Relaxed structures: MgCdZnO3

In MgCdZnO3, every Mg atom was replaced by Mn, Cu or Sn. Each began in the structure of MgCdZnO3, and the atoms and the lattice relaxed within its symmetry.

MgCdZnO3 (P-3m1), relaxed in vdW-DF2 (VASP):
{"group": "P-3m1", "cell": {"a": 3.192, "c": 15.897}, "sites": [["Cd", "2d", "1/3", "2/3", 0.3293], ["Mg", "1a", 0, 0, 0], ["Mg", "1b", 0, 0, 0.5], ["O", "2c", 0, 0, 0.2323], ["O", "2d", "1/3", "2/3", 0.074], ["O", "2d", "1/3", "2/3", 0.5727], ["Zn", "2d", "1/3", "2/3", 0.8449]]}

MgCdZnO3 (P-3m1), relaxed in r2SCAN+rVV10 (our DFT code):
{"group": "P-3m1", "cell": {"a": 3.086, "c": 15.361}, "sites": [["Cd", "2d", "1/3", "2/3", 0.3283], ["Mg", "1a", 0, 0, 0], ["Mg", "1b", 0, 0, 0.5], ["O", "2c", 0, 0, 0.2321], ["O", "2d", "1/3", "2/3", 0.0759], ["O", "2d", "1/3", "2/3", 0.5747], ["Zn", "2d", "1/3", "2/3", 0.8445]]}

MgCdZnO3 (P-3m1), relaxed in HISS (our DFT code):
{"group": "P-3m1", "cell": {"a": 3.085, "c": 15.299}, "sites": [["Cd", "2d", "1/3", "2/3", 0.3287], ["Mg", "1a", 0, 0, 0], ["Mg", "1b", 0, 0, 0.5], ["O", "2c", 0, 0, 0.2335], ["O", "2d", "1/3", "2/3", 0.0765], ["O", "2d", "1/3", "2/3", 0.5756], ["Zn", "2d", "1/3", "2/3", 0.844]]}

MgCdZnO3 (P-3m1), relaxed in HSE06 (our DFT code):
{"group": "P-3m1", "cell": {"a": 3.099, "c": 15.383}, "sites": [["Cd", "2d", "1/3", "2/3", 0.3287], ["Mg", "1a", 0, 0, 0], ["Mg", "1b", 0, 0, 0.5], ["O", "2c", 0, 0, 0.2332], ["O", "2d", "1/3", "2/3", 0.0761], ["O", "2d", "1/3", "2/3", 0.5751], ["Zn", "2d", "1/3", "2/3", 0.8441]]}

MnCdZnO3 (P-3m1), spin-polarized, not the ground state, relaxed in PBEsol (our DFT code):
{"group": "P-3m1", "cell": {"a": 3.142, "c": 15.531}, "sites": [["Cd", "2d", "1/3", "2/3", 0.3263], ["Mn", "1a", 0, 0, 0], ["Mn", "1b", 0, 0, 0.5], ["O", "2c", 0, 0, 0.2312], ["O", "2d", "1/3", "2/3", 0.0789], ["O", "2d", "1/3", "2/3", 0.5764], ["Zn", "2d", "1/3", "2/3", 0.8425]]}

MnCdZnO3 (P-3m1), spin-polarized, not the ground state, relaxed in vdW-DF2 (VASP):
{"group": "P-3m1", "cell": {"a": 3.258, "c": 16.125}, "sites": [["Cd", "2d", "1/3", "2/3", 0.3269], ["Mn", "1a", 0, 0, 0], ["Mn", "1b", 0, 0, 0.5], ["O", "2c", 0, 0, 0.2321], ["O", "2d", "1/3", "2/3", 0.0779], ["O", "2d", "1/3", "2/3", 0.5756], ["Zn", "2d", "1/3", "2/3", 0.8422]]}

MnCdZnO3 (P-3m1), spin-polarized, not the ground state, relaxed in r2SCAN+rVV10 (our DFT code):
{"group": "P-3m1", "cell": {"a": 3.144, "c": 15.508}, "sites": [["Cd", "2d", "1/3", "2/3", 0.3261], ["Mn", "1a", 0, 0, 0], ["Mn", "1b", 0, 0, 0.5], ["O", "2c", 0, 0, 0.2323], ["O", "2d", "1/3", "2/3", 0.081], ["O", "2d", "1/3", "2/3", 0.5792], ["Zn", "2d", "1/3", "2/3", 0.8423]]}

MnCdZnO3 (P-3m1), spin-polarized, not the ground state, relaxed in HSE06 (our DFT code):
{"group": "P-3m1", "cell": {"a": 3.162, "c": 15.551}, "sites": [["Cd", "2d", "1/3", "2/3", 0.3266], ["Mn", "1a", 0, 0, 0], ["Mn", "1b", 0, 0, 0.5], ["O", "2c", 0, 0, 0.2336], ["O", "2d", "1/3", "2/3", 0.0816], ["O", "2d", "1/3", "2/3", 0.5804], ["Zn", "2d", "1/3", "2/3", 0.8417]]}

CuCdZnO3 (P-3m1), spin-polarized, unstable to distortion according to a learned potential, relaxed in PBEsol (our DFT code):
{"group": "P-3m1", "cell": {"a": 3.096, "c": 15.258}, "sites": [["Cd", "2d", "1/3", "2/3", 0.3289], ["Cu", "1a", 0, 0, 0], ["Cu", "1b", 0, 0, 0.5], ["O", "2c", 0, 0, 0.231], ["O", "2d", "1/3", "2/3", 0.0765], ["O", "2d", "1/3", "2/3", 0.5744], ["Zn", "2d", "1/3", "2/3", 0.8455]]}

CuCdZnO3 (P-3m1), spin-polarized, unstable to distortion according to a learned potential, relaxed in vdW-DF2 (VASP):
{"group": "P-3m1", "cell": {"a": 3.226, "c": 15.895}, "sites": [["Cd", "2d", "1/3", "2/3", 0.3291], ["Cu", "1a", 0, 0, 0], ["Cu", "1b", 0, 0, 0.5], ["O", "2c", 0, 0, 0.2321], ["O", "2d", "1/3", "2/3", 0.0778], ["O", "2d", "1/3", "2/3", 0.5757], ["Zn", "2d", "1/3", "2/3", 0.8443]]}

CuCdZnO3 (P-3m1), spin-polarized, unstable to distortion according to a learned potential, relaxed in r2SCAN+rVV10 (our DFT code):
{"group": "P-3m1", "cell": {"a": 3.092, "c": 15.253}, "sites": [["Cd", "2d", "1/3", "2/3", 0.3287], ["Cu", "1a", 0, 0, 0], ["Cu", "1b", 0, 0, 0.5], ["O", "2c", 0, 0, 0.2314], ["O", "2d", "1/3", "2/3", 0.0769], ["O", "2d", "1/3", "2/3", 0.5749], ["Zn", "2d", "1/3", "2/3", 0.8453]]}

SnCdZnO3 (P-3m1), unstable to distortion according to a learned potential, relaxed in PBEsol (our DFT code):
{"group": "P-3m1", "cell": {"a": 3.263, "c": 16.57}, "sites": [["Cd", "2d", "1/3", "2/3", 0.3191], ["O", "2c", 0, 0, 0.2346], ["O", "2d", "1/3", "2/3", 0.0998], ["O", "2d", "1/3", "2/3", 0.5982], ["Sn", "1a", 0, 0, 0], ["Sn", "1b", 0, 0, 0.5], ["Zn", "2d", "1/3", "2/3", 0.8331]]}

SnCdZnO3 (P-3m1), unstable to distortion according to a learned potential, relaxed in vdW-DF2 (VASP):
{"group": "P-3m1", "cell": {"a": 3.42, "c": 17.057}, "sites": [["Cd", "2d", "1/3", "2/3", 0.3205], ["O", "2c", 0, 0, 0.2359], ["O", "2d", "1/3", "2/3", 0.0975], ["O", "2d", "1/3", "2/3", 0.5961], ["Sn", "1a", 0, 0, 0], ["Sn", "1b", 0, 0, 0.5], ["Zn", "2d", "1/3", "2/3", 0.8331]]}

SnCdZnO3 (P-3m1), unstable to distortion according to a learned potential, relaxed in r2SCAN+rVV10 (our DFT code):
{"group": "P-3m1", "cell": {"a": 3.254, "c": 16.631}, "sites": [["Cd", "2d", "1/3", "2/3", 0.3189], ["O", "2c", 0, 0, 0.2348], ["O", "2d", "1/3", "2/3", 0.1], ["O", "2d", "1/3", "2/3", 0.5985], ["Sn", "1a", 0, 0, 0], ["Sn", "1b", 0, 0, 0.5], ["Zn", "2d", "1/3", "2/3", 0.8329]]}

SnCdZnO3 (P-3m1), unstable to distortion according to a learned potential, relaxed in HISS (our DFT code):
{"group": "P-3m1", "cell": {"a": 3.255, "c": 16.601}, "sites": [["Cd", "2d", "1/3", "2/3", 0.3195], ["O", "2c", 0, 0, 0.236], ["O", "2d", "1/3", "2/3", 0.0992], ["O", "2d", "1/3", "2/3", 0.5982], ["Sn", "1a", 0, 0, 0], ["Sn", "1b", 0, 0, 0.5], ["Zn", "2d", "1/3", "2/3", 0.8327]]}

SnCdZnO3 (P-3m1), unstable to distortion according to a learned potential, relaxed in HSE06 (our DFT code):
{"group": "P-3m1", "cell": {"a": 3.275, "c": 16.643}, "sites": [["Cd", "2d", "1/3", "2/3", 0.3196], ["O", "2c", 0, 0, 0.2358], ["O", "2d", "1/3", "2/3", 0.099], ["O", "2d", "1/3", "2/3", 0.5978], ["Sn", "1a", 0, 0, 0], ["Sn", "1b", 0, 0, 0.5], ["Zn", "2d", "1/3", "2/3", 0.8329]]}

MnCdZnO3 (P-3m1), held on the lattice of MgCdZnO3, spin-polarized, relaxed in r2SCAN (our DFT code):
{"group": "P-3m1", "cell": {"a": 3.096, "c": 15.402}, "sites": [["Cd", "2d", "1/3", "2/3", 0.326], ["Mn", "1a", 0, 0, 0], ["Mn", "1b", 0, 0, 0.5], ["O", "2c", 0, 0, 0.2318], ["O", "2d", "1/3", "2/3", 0.081], ["O", "2d", "1/3", "2/3", 0.5793], ["Zn", "2d", "1/3", "2/3", 0.8426]]}

MnCdZnO3 (P-3m1), held on the lattice of MgCdZnO3, spin-polarized, relaxed in PBEsol (our DFT code):
{"group": "P-3m1", "cell": {"a": 3.095, "c": 15.372}, "sites": [["Cd", "2d", "1/3", "2/3", 0.3261], ["Mn", "1a", 0, 0, 0], ["Mn", "1b", 0, 0, 0.5], ["O", "2c", 0, 0, 0.2307], ["O", "2d", "1/3", "2/3", 0.0791], ["O", "2d", "1/3", "2/3", 0.5764], ["Zn", "2d", "1/3", "2/3", 0.8428]]}

MnCdZnO3 (P-3m1), held on the lattice of MgCdZnO3, spin-polarized, relaxed in vdW-DF2 (VASP):
{"group": "P-3m1", "cell": {"a": 3.192, "c": 15.896}, "sites": [["Cd", "2d", "1/3", "2/3", 0.3267], ["Mn", "1a", 0, 0, 0], ["Mn", "1b", 0, 0, 0.5], ["O", "2c", 0, 0, 0.2314], ["O", "2d", "1/3", "2/3", 0.0782], ["O", "2d", "1/3", "2/3", 0.5756], ["Zn", "2d", "1/3", "2/3", 0.8426]]}

MnCdZnO3 (P-3m1), held on the lattice of MgCdZnO3, spin-polarized, relaxed in r2SCAN+rVV10 (our DFT code):
{"group": "P-3m1", "cell": {"a": 3.086, "c": 15.361}, "sites": [["Cd", "2d", "1/3", "2/3", 0.3259], ["Mn", "1a", 0, 0, 0], ["Mn", "1b", 0, 0, 0.5], ["O", "2c", 0, 0, 0.2317], ["O", "2d", "1/3", "2/3", 0.081], ["O", "2d", "1/3", "2/3", 0.5792], ["Zn", "2d", "1/3", "2/3", 0.8426]]}

MnCdZnO3 (P-3m1), held on the lattice of MgCdZnO3, spin-polarized, relaxed in HSE06 (our DFT code):
{"group": "P-3m1", "cell": {"a": 3.099, "c": 15.383}, "sites": [["Cd", "2d", "1/3", "2/3", 0.3263], ["Mn", "1a", 0, 0, 0], ["Mn", "1b", 0, 0, 0.5], ["O", "2c", 0, 0, 0.2331], ["O", "2d", "1/3", "2/3", 0.0815], ["O", "2d", "1/3", "2/3", 0.5803], ["Zn", "2d", "1/3", "2/3", 0.8421]]}
